Relaxed structures: V2CSi

Films of V2CSi with (11-20) faces were cut to different thicknesses. Each has the bulk's composition, and bare surfaces. Indices refer to the conventional cell of the ordered crystal (R-3m). The in-plane lattice was held at the bulk's, and all atoms relaxed.

The (11-20) surface of V2CSi (R-3m), 4.3 Å film, relaxed in PBEsol (VASP):
12
Lattice="6.5472 -0.0004 0 -1.253 4.8007 0 0 0 15.8626" pbc="T T F"
C 3.274 0 6.47
Si -0.627 2.4 6.723
V 1.721 1.122 6.763
V 3.573 3.678 6.763
Si 0 0 7.931
V 4.102 1.09 7.931
C 2.647 2.4 7.931
V 1.193 3.71 7.931
V 1.721 1.122 9.099
Si -0.627 2.4 9.139
V 3.573 3.678 9.099
C 3.274 0 9.392

The (11-20) surface of V2CSi (R-3m), 5.7 Å film, relaxed in PBEsol (VASP):
16
Lattice="6.5472 -0.0004 0 -1.253 4.8007 0 0 0 17.2939" pbc="T T F"
C 3.274 0 6.428
V 1.695 1.104 6.721
Si -0.627 2.4 6.689
V 3.599 3.696 6.721
V 4.101 1.08 7.907
C 2.647 2.4 7.861
V 1.194 3.72 7.907
Si 0 0 8.12
Si -0.627 2.4 9.174
C 3.274 0 9.433
V 1.82 1.32 9.387
V 3.474 3.48 9.387
Si 0 0 10.604
V 4.226 1.296 10.573
V 1.068 3.504 10.573
C 2.647 2.4 10.866

The (11-20) surface of V2CSi (R-3m), 7.2 Å film, relaxed in PBEsol (VASP):
20
Lattice="6.5472 -0.0004 0 -1.253 4.8007 0 0 0 18.7252" pbc="T T F"
C 3.274 0 6.406
V 1.721 1.113 6.701
Si -0.627 2.4 6.744
V 3.573 3.687 6.701
C 2.647 2.4 7.85
V 4.123 1.076 7.894
V 1.171 3.724 7.894
Si 0 0 8.096
C 3.274 0 9.363
V 1.806 1.328 9.363
Si -0.627 2.4 9.363
V 3.489 3.472 9.363
Si 0 0 10.629
V 4.123 1.076 10.831
V 1.171 3.724 10.831
C 2.647 2.4 10.875
V 1.721 1.113 12.024
Si -0.627 2.4 11.981
V 3.573 3.687 12.024
C 3.274 0 12.319

The (11-20) surface of V2CSi (R-3m), 8.6 Å film, relaxed in PBEsol (VASP):
24
Lattice="6.5472 -0.0004 0 -1.253 4.8007 0 0 0 20.1565" pbc="T T F"
C 3.274 0 6.405
V 1.694 1.077 6.737
Si -0.627 2.4 6.691
V 3.6 3.723 6.737
C 2.647 2.4 7.848
V 4.133 1.077 7.872
V 1.161 3.723 7.872
Si 0 0 8.235
C 3.274 0 9.343
Si -0.627 2.4 9.293
V 1.805 1.317 9.354
V 3.489 3.484 9.354
V 4.116 1.083 10.803
C 2.647 2.4 10.814
V 1.178 3.717 10.803
Si 0 0 10.864
Si -0.627 2.4 11.921
C 3.274 0 12.309
V 1.788 1.323 12.285
V 3.507 3.477 12.285
V 4.227 1.323 13.419
V 1.068 3.477 13.419
Si 0 0 13.465
C 2.647 2.4 13.751
